Relaxed structures: CrTiHfN3

One point defect at a time was put into CrTiHfN3: Ti vacancy; Cr vacancy; Hf vacancy. The perfect cell has 24 atoms. Its lattice was held, and the atoms relaxed.

CrTiHfN3 (P3m1), spin-polarized, not the ground state, relaxed in r2SCAN:
{"group": "P3m1", "cell": {"a": 3.073, "c": 7.366}, "sites": [["Cr", "1a", 0, 0, 0.3427], ["Hf", "1c", "2/3", "1/3", 0.0008], ["N", "1a", 0, 0, 0.8229], ["N", "1b", "1/3", "2/3", 0.1817], ["N", "1c", "2/3", "1/3", 0.4921], ["Ti", "1b", "1/3", "2/3", 0.6598]]}

A neutral Ti vacancy in CrTiHfN3 (P3m1), 24-atom cell, spin-polarized, not the ground state, relaxed in r2SCAN:
{"group": "P3m1", "cell": {"a": 6.146, "c": 7.366}, "sites": [["Cr", "1c", "2/3", "1/3", 0.339], ["Cr", "3d", 0.1701, 0.3403, 0.3526], ["Hf", "1a", 0, 0, 0.0173], ["Hf", "3d", 0.0039, 0.502, 0.9927], ["N", "1a", 0, 0, 0.4927], ["N", "1b", "1/3", "2/3", 0.1793], ["N", "1c", "2/3", "1/3", 0.8208], ["N", "3d", 0.1589, 0.3177, 0.8321], ["N", "3d", 0.3361, 0.168, 0.1764], ["N", "3d", 0.5072, 0.0144, 0.4891], ["Ti", "3d", 0.337, 0.1685, 0.6576]]}

A neutral Ti vacancy in CrTiHfN3 (P3m1), 24-atom cell, spin-polarized, not the ground state, relaxed in PBEsol:
{"group": "P3m1", "cell": {"a": 6.13, "c": 7.152}, "sites": [["Cr", "1c", "2/3", "1/3", 0.3402], ["Cr", "3d", 0.1695, 0.3391, 0.3544], ["Hf", "1a", 0, 0, 0.0195], ["Hf", "3d", 0.0042, 0.5021, 0.9979], ["N", "1a", 0, 0, 0.4875], ["N", "1b", "1/3", "2/3", 0.1828], ["N", "1c", "2/3", "1/3", 0.8205], ["N", "3d", 0.1596, 0.3192, 0.8313], ["N", "3d", 0.3387, 0.1693, 0.1817], ["N", "3d", 0.5046, 0.0091, 0.4883], ["Ti", "3d", 0.3339, 0.1669, 0.6464]]}

A neutral Cr vacancy in CrTiHfN3 (P3m1), 24-atom cell, spin-polarized, not the ground state, relaxed in r2SCAN:
{"group": "P3m1", "cell": {"a": 6.146, "c": 7.366}, "sites": [["Cr", "3d", 0.0015, 0.5008, 0.3443], ["Hf", "1b", "1/3", "2/3", 0.9916], ["Hf", "3d", 0.3283, 0.1641, 0.0141], ["N", "1a", 0, 0, 0.8262], ["N", "1b", "1/3", "2/3", 0.4906], ["N", "1c", "2/3", "1/3", 0.1827], ["N", "3d", 0.1739, 0.3479, 0.1705], ["N", "3d", 0.3492, 0.1746, 0.5019], ["N", "3d", 0.502, 0.004, 0.8253], ["Ti", "1c", "2/3", "1/3", 0.6619], ["Ti", "3d", 0.159, 0.318, 0.6445]]}

A neutral Cr vacancy in CrTiHfN3 (P3m1), 24-atom cell, spin-polarized, not the ground state, relaxed in PBEsol:
{"group": "P3m1", "cell": {"a": 6.13, "c": 7.152}, "sites": [["Cr", "3d", 0.0001, 0.5, 0.3493], ["Hf", "1b", "1/3", "2/3", 0.9969], ["Hf", "3d", 0.3294, 0.1647, 0.0193], ["N", "1a", 0, 0, 0.8239], ["N", "1b", "1/3", "2/3", 0.4889], ["N", "1c", "2/3", "1/3", 0.1875], ["N", "3d", 0.1727, 0.3455, 0.1773], ["N", "3d", 0.342, 0.171, 0.4946], ["N", "3d", 0.5019, 0.0039, 0.8248], ["Ti", "1c", "2/3", "1/3", 0.6513], ["Ti", "3d", 0.1619, 0.3239, 0.6367]]}

A neutral Hf vacancy in CrTiHfN3 (P3m1), 24-atom cell, spin-polarized, not the ground state, relaxed in r2SCAN:
{"group": "P3m1", "cell": {"a": 6.146, "c": 7.366}, "sites": [["Cr", "1a", 0, 0, 0.3429], ["Cr", "3d", 0.007, 0.5035, 0.3315], ["Hf", "3d", 0.3319, 0.166, 0.0029], ["N", "1a", 0, 0, 0.8266], ["N", "1b", "1/3", "2/3", 0.4932], ["N", "1c", "2/3", "1/3", 0.1797], ["N", "3d", 0.1605, 0.3209, 0.1865], ["N", "3d", 0.336, 0.168, 0.4978], ["N", "3d", 0.5058, 0.0117, 0.8176], ["Ti", "1c", "2/3", "1/3", 0.6428], ["Ti", "3d", 0.1711, 0.3423, 0.6661]]}

A neutral Hf vacancy in CrTiHfN3 (P3m1), 24-atom cell, spin-polarized, not the ground state, relaxed in PBEsol:
{"group": "P3m1", "cell": {"a": 6.13, "c": 7.152}, "sites": [["Cr", "1c", "2/3", "1/3", 0.3496], ["Cr", "3d", 0.1635, 0.3269, 0.3373], ["Hf", "3d", 0.5002, 0.0003, 0.0088], ["N", "1a", 0, 0, 0.4904], ["N", "1b", "1/3", "2/3", 0.1858], ["N", "1c", "2/3", "1/3", 0.8257], ["N", "3d", 0.1724, 0.3448, 0.8166], ["N", "3d", 0.3427, 0.1713, 0.189], ["N", "3d", 0.5007, 0.0015, 0.4937], ["Ti", "1b", "1/3", "2/3", 0.6406], ["Ti", "3d", 0.3245, 0.1622, 0.6547]]}
